Relaxed structures: LaCu2

In LaCu2, every Cu atom was replaced by Ga, Pd or Ag. Each began in the structure of LaCu2, and the atoms and the lattice relaxed within its symmetry.

LaPd2 (P6/mmm), relaxed in PBEsol (GPAW):
{"group": "P6/mmm", "cell": {"a": 4.492, "c": 3.746}, "sites": [["La", "1a", 0, 0, 0], ["Pd", "2d", "1/3", "2/3", 0.5]]}

LaAg2 (P6/mmm), held on the lattice of LaCu2, relaxed in PBEsol (GPAW):
{"group": "P6/mmm", "cell": {"a": 4.287, "c": 3.749}, "sites": [["Ag", "2d", "1/3", "2/3", 0.5], ["La", "1a", 0, 0, 0]]}
